Relaxed structures: Sc4AsSb2Bi

In Sc4AsSb2Bi, a fraction x of the Sb atoms was replaced by P. Every composition used one cell of 8 atoms with 2 of these sites, and the atoms and the lattice relaxed.

Sc4AsSb2Bi (P2/m), relaxed in SCAN+rVV10 (VASP):
{"group": "P2/m", "cell": {"a": 7.075, "b": 4.07, "c": 7.107, "beta": 109.29}, "sites": [["As", "1f", 0, 0.5, 0.5], ["Bi", "1a", 0, 0, 0], ["Sb", "1e", 0.5, 0.5, 0], ["Sb", "1g", 0.5, 0, 0.5], ["Sc", "2m", 0.2374, 0, 0.7337], ["Sc", "2n", 0.2457, 0.5, 0.262]]}

Sc4AsSbPBi (P2/m), relaxed in PBEsol (our DFT code):
{"group": "P2/m", "cell": {"a": 6.879, "b": 3.974, "c": 6.895, "beta": 109.52}, "sites": [["As", "1e", 0.5, 0.5, 0], ["Bi", "1a", 0, 0, 0], ["P", "1f", 0, 0.5, 0.5], ["Sb", "1g", 0.5, 0, 0.5], ["Sc", "2m", 0.2463, 0, 0.7423], ["Sc", "2n", 0.2495, 0.5, 0.2591]]}

Sc4AsSbPBi (P2/m), relaxed in SCAN+rVV10 (VASP):
{"group": "P2/m", "cell": {"a": 6.918, "b": 3.997, "c": 6.956, "beta": 109.61}, "sites": [["As", "1e", 0.5, 0.5, 0], ["Bi", "1a", 0, 0, 0], ["P", "1f", 0, 0.5, 0.5], ["Sb", "1g", 0.5, 0, 0.5], ["Sc", "2m", 0.2491, 0, 0.7463], ["Sc", "2n", 0.2475, 0.5, 0.2605]]}

Sc4AsSbPBi (P2/m), relaxed in HSE06 (our DFT code):
{"group": "P2/m", "cell": {"a": 6.957, "b": 4.009, "c": 6.968, "beta": 109.49}, "sites": [["As", "1e", 0.5, 0.5, 0], ["Bi", "1a", 0, 0, 0], ["P", "1f", 0, 0.5, 0.5], ["Sb", "1g", 0.5, 0, 0.5], ["Sc", "2m", 0.2468, 0, 0.7434], ["Sc", "2n", 0.2494, 0.5, 0.2582]]}

Sc4AsP2Bi (P2/m), relaxed in PBEsol (our DFT code):
{"group": "P2/m", "cell": {"a": 6.674, "b": 3.82, "c": 6.758, "beta": 108.99}, "sites": [["As", "1e", 0.5, 0.5, 0], ["Bi", "1a", 0, 0, 0], ["P", "1f", 0, 0.5, 0.5], ["P", "1g", 0.5, 0, 0.5], ["Sc", "2m", 0.2553, 0, 0.7323], ["Sc", "2n", 0.2708, 0.5, 0.2779]]}

Sc4AsP2Bi (P2/m), relaxed in SCAN+rVV10 (VASP):
{"group": "P2/m", "cell": {"a": 6.718, "b": 3.864, "c": 6.801, "beta": 109.24}, "sites": [["As", "1e", 0.5, 0.5, 0], ["Bi", "1a", 0, 0, 0], ["P", "1f", 0, 0.5, 0.5], ["P", "1g", 0.5, 0, 0.5], ["Sc", "2m", 0.2549, 0, 0.7357], ["Sc", "2n", 0.2674, 0.5, 0.2779]]}

Sc4AsP2Bi (P2/m), relaxed in HSE06 (our DFT code):
{"group": "P2/m", "cell": {"a": 6.748, "b": 3.873, "c": 6.807, "beta": 109.17}, "sites": [["As", "1e", 0.5, 0.5, 0], ["Bi", "1a", 0, 0, 0], ["P", "1f", 0, 0.5, 0.5], ["P", "1g", 0.5, 0, 0.5], ["Sc", "2m", 0.2549, 0, 0.7341], ["Sc", "2n", 0.2687, 0.5, 0.2751]]}
